Orthorhombic Gd2Ni3In9 from first principles

The starting structure is that of Sm2Co3Ga9 (Cmcm), with Sm replaced by Gd, Ga replaced by In, and Co replaced by Ni.

VASP relaxed the atoms and the lattice in PBE+U, with PBE PAW potentials (Ni_pv, In_d, Gd), a 520 eV cutoff, Gaussian smearing of 0.1 eV, U = 6 eV on Gd f and 4×4×3 k-points along the computed cell's own vectors. The spins are collinear and spin–orbit coupling is left out, so no moment has an orbital part. An atom's moment is the part within a sphere round it, so the atoms' moments needn't add up to the cell's. In a test, a search of spin orders like the one below ended with antiparallel spins for three in four known antiferromagnets, and with parallel ones for seven in eight ferromagnets.

Computing times, on virtual CPUs of a shared Intel Xeon server
Method | k-points | Work | Runs | Total CPU time
PBE+U (VASP) | 4×4×3 | 1 cell of 28 atoms, relaxed | 6 | 46 h
A total includes any relaxation, mostly from another method's geometry, and further runs for band edges, spin states, other properties or references, whose cells and meshes can differ.

The PBE+U formation energy is against the pure elements, each relaxed by the same method, and has no fitted corrections. In a test on known compounds, such values lay typically 0.05 eV per atom from measured enthalpies, and over 0.18 in one case of ten. It doesn't show whether the crystal is stable against other compounds.

The crystal is orthorhombic (Cmcm). Its 28-atom cell in JSON:
{"lattice_angstrom": [[7.0406, -4.0918, 0.0], [7.0406, 4.0918, 0.0], [0.0, 0.0, 10.3064]], "species": ["Ni", "Ni", "Ni", "Ni", "Ni", "Ni", "In", "In", "In", "In", "In", "In", "In", "In", "In", "In", "In", "In", "In", "In", "In", "In", "In", "In", "Gd", "Gd", "Gd", "Gd"], "fractional": [[0.5, 0.5, 0.5], [0.5, 0.5, 0.0], [0.1668, 0.1668, 0.5], [0.8332, 0.8332, 0.0], [0.8332, 0.8332, 0.5], [0.1668, 0.1668, 0.0], [0.06, 0.1646, 0.25], [0.94, 0.8354, 0.75], [0.1646, 0.06, 0.75], [0.8354, 0.94, 0.25], [0.3906, 0.6094, 0.75], [0.6094, 0.3906, 0.25], [0.8264, 0.1736, 0.56], [0.1736, 0.8264, 0.06], [0.1736, 0.8264, 0.44], [0.8264, 0.1736, 0.94], [0.1663, 0.4901, 0.5722], [0.8337, 0.5099, 0.0722], [0.4901, 0.1663, 0.4278], [0.5099, 0.8337, 0.9278], [0.8337, 0.5099, 0.4278], [0.1663, 0.4901, 0.9278], [0.5099, 0.8337, 0.5722], [0.4901, 0.1663, 0.0722], [0.168, 0.506, 0.25], [0.832, 0.494, 0.75], [0.506, 0.168, 0.75], [0.494, 0.832, 0.25]]}

Spin moments in μB, in the same order of atoms:
PBE+U: 0.00 0.00 0.00 0.00 0.00 0.00 0.00 0.00 0.00 0.00 0.00 0.00 0.00 0.00 0.00 0.00 0.01 0.01 −0.01 −0.01 0.01 0.01 −0.01 −0.01 6.98 6.98 −6.98 −6.98

Net spin moment of the 28-atom cell: PBE+U gives 0.00 μB
Formation energy: PBE+U gives −0.240 eV/atom
Volume: PBE+U gives 21.21 Å³ per atom

In PBE+U the state given has antiparallel spins that cancel, and no gap or one of under 0.1 eV. Its spins started with sizes of 7 μB on Gd. The crystal was first relaxed from a start with the spin of Gd opposed to those of the 3d metals, and two other patterns of signs were then tried at that geometry. The lower lay 2 meV per atom of Gd below the first state, so it was relaxed in its turn and is the one given. The first had parallel spins, with a net moment of 29.51 μB for this cell. So small a difference leaves the true order open. The relaxation kept the symmetry of the atoms and their starting spins. Any distortions of under 0.02 Å were then averaged out.